Relaxed structures: Y3Ru2Au

Films of Y3Ru2Au with (110) faces were cut to different thicknesses. Each has the bulk's composition, and bare surfaces. Indices refer to the conventional cell of the ordered crystal (P4/mmm). The in-plane lattice was held at the bulk's, and all atoms relaxed.

Y3Ru2Au (P4/mmm), relaxed in r2SCAN:
{"group": "P4/mmm", "cell": {"a": 3.438, "c": 10.502}, "sites": [["Au", "1d", 0.5, 0.5, 0.5], ["Ru", "2h", 0.5, 0.5, 0.1652], ["Y", "1a", 0, 0, 0], ["Y", "2g", 0, 0, 0.3176]]}

Y3Ru2Au (P4/mmm), relaxed in r2SCAN+D3(BJ)+SOC:
{"group": "P4/mmm", "cell": {"a": 3.439, "c": 10.292}, "sites": [["Au", "1d", 0.5, 0.5, 0.5], ["Ru", "2h", 0.5, 0.5, 0.1664], ["Y", "1a", 0, 0, 0], ["Y", "2g", 0, 0, 0.32]]}

The (110) surface of Y3Ru2Au (P4/mmm), 4.8 Å film, relaxed in r2SCAN:
12
Lattice="10.5131 0 0 0 4.8587 0 0 0 15.3916" pbc="T T F"
Y 3.587 2.429 6.21
Y 6.926 2.429 6.21
Y 0 2.429 6.264
Au 5.257 0 6.693
Ru 1.87 0 7.299
Ru 8.643 0 7.299
Ru 1.87 2.429 8.093
Ru 8.643 2.429 8.093
Au 5.257 2.429 8.699
Y 0 0 9.128
Y 3.587 0 9.182
Y 6.926 0 9.182

The (110) surface of Y3Ru2Au (P4/mmm), 4.8 Å film, relaxed in PBEsol:
12
Lattice="10.478 0 0 0 4.7896 0 0 0 15.3916" pbc="T T F"
Y 3.564 2.395 6.217
Y 6.914 2.395 6.217
Y 0 2.395 6.284
Au 5.239 0 6.729
Ru 1.871 0 7.277
Ru 8.607 0 7.277
Ru 1.871 2.395 8.115
Ru 8.607 2.395 8.115
Au 5.239 2.395 8.663
Y 0 0 9.107
Y 3.564 0 9.175
Y 6.914 0 9.175

The (110) surface of Y3Ru2Au (P4/mmm), 4.8 Å film, relaxed in r2SCAN+D3(BJ)+SOC:
12
Lattice="10.2963 0 0 0 4.8626 0 0 0 15.3916" pbc="T T F"
Y 0 2.431 6.225
Y 3.511 2.431 6.214
Y 6.785 2.431 6.214
Au 5.148 0 6.691
Ru 1.798 0 7.287
Ru 8.498 0 7.287
Ru 1.798 2.431 8.105
Ru 8.498 2.431 8.105
Au 5.148 2.431 8.7
Y 0 0 9.166
Y 3.511 0 9.178
Y 6.785 0 9.178

The (110) surface of Y3Ru2Au (P4/mmm), 7.2 Å film, relaxed in r2SCAN:
18
Lattice="10.5131 0 0 0 4.8587 0 0 0 17.7832" pbc="T T F"
Y 3.348 2.429 6.416
Y 7.165 2.429 6.416
Au 5.257 0 6.54
Y 0 2.429 6.487
Ru 1.713 0 6.663
Ru 8.8 0 6.663
Y 0 0 8.892
Y 3.365 0 8.892
Y 7.148 0 8.892
Ru 1.782 2.429 8.892
Au 5.257 2.429 8.892
Ru 8.731 2.429 8.892
Ru 1.713 0 11.12
Ru 8.8 0 11.12
Au 5.257 0 11.243
Y 0 2.429 11.297
Y 3.348 2.429 11.367
Y 7.165 2.429 11.367

The (110) surface of Y3Ru2Au (P4/mmm), 7.2 Å film, relaxed in PBEsol:
18
Lattice="10.478 0 0 0 4.7896 0 0 0 17.7832" pbc="T T F"
Y 3.328 2.395 6.435
Y 7.15 2.395 6.435
Y 0 2.395 6.505
Au 5.239 0 6.589
Ru 1.696 0 6.711
Ru 8.782 0 6.711
Y 0 0 8.892
Y 3.352 0 8.892
Y 7.126 0 8.892
Ru 1.775 2.395 8.892
Au 5.239 2.395 8.892
Ru 8.703 2.395 8.892
Ru 1.696 0 11.072
Ru 8.782 0 11.072
Au 5.239 0 11.195
Y 0 2.395 11.278
Y 3.328 2.395 11.348
Y 7.15 2.395 11.348

The (110) surface of Y3Ru2Au (P4/mmm), 7.2 Å film, relaxed in r2SCAN+D3(BJ)+SOC:
18
Lattice="10.2963 0 0 0 4.8626 0 0 0 17.7832" pbc="T T F"
Y 3.307 2.431 6.393
Y 6.989 2.431 6.393
Au 5.148 0 6.498
Y 0 2.431 6.494
Ru 1.698 0 6.652
Ru 8.599 0 6.652
Y 0 0 8.892
Y 3.331 0 8.892
Y 6.965 0 8.892
Ru 1.763 2.431 8.892
Au 5.148 2.431 8.892
Ru 8.533 2.431 8.892
Ru 1.698 0 11.132
Ru 8.599 0 11.132
Au 5.148 0 11.285
Y 0 2.431 11.289
Y 3.307 2.431 11.39
Y 6.989 2.431 11.39

The (110) surface of Y3Ru2Au (P4/mmm), 9.6 Å film, relaxed in r2SCAN:
24
Lattice="10.5131 0 0 0 4.8587 0 0 0 20.1748" pbc="T T F"
Y 3.353 2.429 6.373
Y 7.16 2.429 6.373
Au 5.257 0 6.513
Y 0 2.429 6.528
Ru 1.733 0 6.689
Ru 8.78 0 6.689
Au 5.257 2.429 8.729
Ru 1.769 2.429 8.836
Ru 8.744 2.429 8.836
Y 0 0 8.923
Y 3.369 0 8.868
Y 7.144 0 8.868
Ru 1.769 0 11.339
Ru 8.744 0 11.339
Y 0 2.429 11.252
Y 3.369 2.429 11.307
Y 7.144 2.429 11.307
Au 5.257 0 11.446
Ru 1.733 2.429 13.486
Ru 8.78 2.429 13.486
Y 0 0 13.647
Au 5.257 2.429 13.661
Y 3.353 0 13.802
Y 7.16 0 13.802

The (110) surface of Y3Ru2Au (P4/mmm), 9.6 Å film, relaxed in PBEsol:
24
Lattice="10.478 0 0 0 4.7896 0 0 0 20.1748" pbc="T T F"
Y 3.336 2.395 6.403
Y 7.142 2.395 6.403
Au 5.239 0 6.581
Y 0 2.395 6.573
Ru 1.727 0 6.769
Ru 8.751 0 6.769
Au 5.239 2.395 8.726
Ru 1.76 2.395 8.836
Ru 8.718 2.395 8.836
Y 0 0 8.948
Y 3.361 0 8.89
Y 7.117 0 8.89
Y 0 2.395 11.227
Ru 1.76 0 11.338
Ru 8.718 0 11.338
Y 3.361 2.395 11.284
Y 7.117 2.395 11.284
Au 5.239 0 11.449
Ru 1.727 2.395 13.406
Ru 8.751 2.395 13.406
Y 0 0 13.602
Au 5.239 2.395 13.593
Y 3.336 0 13.772
Y 7.142 0 13.772

The (110) surface of Y3Ru2Au (P4/mmm), 9.6 Å film, relaxed in r2SCAN+D3(BJ)+SOC:
24
Lattice="10.2963 0 0 0 4.8626 0 0 0 20.1748" pbc="T T F"
Y 3.306 2.431 6.355
Y 6.991 2.431 6.355
Au 5.148 0 6.486
Y 0 2.431 6.523
Ru 1.706 0 6.669
Ru 8.59 0 6.669
Au 5.148 2.431 8.733
Ru 1.748 2.431 8.838
Ru 8.549 2.431 8.838
Y 0 0 8.924
Y 3.326 0 8.87
Y 6.97 0 8.87
Ru 1.748 0 11.337
Ru 8.549 0 11.337
Y 0 2.431 11.251
Y 3.326 2.431 11.305
Y 6.97 2.431 11.305
Au 5.148 0 11.442
Ru 1.706 2.431 13.506
Ru 8.59 2.431 13.506
Y 0 0 13.652
Au 5.148 2.431 13.689
Y 3.306 0 13.82
Y 6.991 0 13.82

The (110) surface of Y3Ru2Au (P4/mmm), 12.0 Å film, relaxed in r2SCAN:
30
Lattice="10.5131 0 0 0 4.8587 0 0 0 22.5664" pbc="T T F"
Y 3.347 2.429 6.369
Y 7.166 2.429 6.369
Au 5.257 0 6.488
Y 0 2.429 6.509
Ru 1.698 0 6.662
Ru 8.815 0 6.662
Au 5.257 2.429 8.727
Y 3.364 0 8.839
Y 7.149 0 8.839
Ru 1.766 2.429 8.85
Ru 8.747 2.429 8.85
Y 0 0 8.916
Ru 1.762 0 11.283
Au 5.257 0 11.283
Ru 8.751 0 11.283
Y 0 2.429 11.283
Y 3.368 2.429 11.283
Y 7.145 2.429 11.283
Y 0 0 13.65
Y 3.364 0 13.727
Y 7.149 0 13.727
Ru 1.766 2.429 13.717
Ru 8.747 2.429 13.717
Au 5.257 2.429 13.84
Ru 1.698 0 15.905
Ru 8.815 0 15.905
Au 5.257 0 16.079
Y 0 2.429 16.058
Y 3.347 2.429 16.197
Y 7.166 2.429 16.197

The (110) surface of Y3Ru2Au (P4/mmm), 12.0 Å film, relaxed in PBEsol:
30
Lattice="10.478 0 0 0 4.7896 0 0 0 22.5664" pbc="T T F"
Y 3.327 2.395 6.422
Y 7.151 2.395 6.422
Au 5.239 0 6.57
Y 0 2.395 6.552
Ru 1.685 0 6.746
Ru 8.793 0 6.746
Au 5.239 2.395 8.745
Y 3.352 0 8.877
Y 7.126 0 8.877
Ru 1.756 2.395 8.871
Ru 8.722 2.395 8.871
Y 0 0 8.951
Ru 1.746 0 11.283
Au 5.239 0 11.283
Ru 8.732 0 11.283
Y 0 2.395 11.283
Y 3.352 2.395 11.283
Y 7.126 2.395 11.283
Y 0 0 13.615
Y 3.352 0 13.69
Y 7.126 0 13.69
Ru 1.756 2.395 13.695
Ru 8.722 2.395 13.695
Au 5.239 2.395 13.822
Ru 1.685 0 15.82
Ru 8.793 0 15.82
Au 5.239 0 15.997
Y 0 2.395 16.015
Y 3.327 2.395 16.144
Y 7.151 2.395 16.144

The (110) surface of Y3Ru2Au (P4/mmm), 12.0 Å film, relaxed in r2SCAN+D3(BJ)+SOC:
30
Lattice="10.2963 0 0 0 4.8626 0 0 0 22.5664" pbc="T T F"
Y 3.302 2.431 6.348
Y 6.994 2.431 6.348
Au 5.148 0 6.451
Y 0 2.431 6.511
Ru 1.675 0 6.647
Ru 8.621 0 6.647
Au 5.148 2.431 8.737
Y 3.322 0 8.835
Y 6.975 0 8.835
Ru 1.744 2.431 8.849
Ru 8.552 2.431 8.849
Y 0 0 8.92
Ru 1.742 0 11.283
Au 5.148 0 11.283
Ru 8.555 0 11.283
Y 0 2.431 11.283
Y 3.325 2.431 11.283
Y 6.972 2.431 11.283
Y 0 0 13.647
Y 3.322 0 13.731
Y 6.975 0 13.731
Ru 1.744 2.431 13.717
Ru 8.552 2.431 13.717
Au 5.148 2.431 13.83
Ru 1.675 0 15.92
Ru 8.621 0 15.92
Au 5.148 0 16.115
Y 0 2.431 16.055
Y 3.302 2.431 16.219
Y 6.994 2.431 16.219
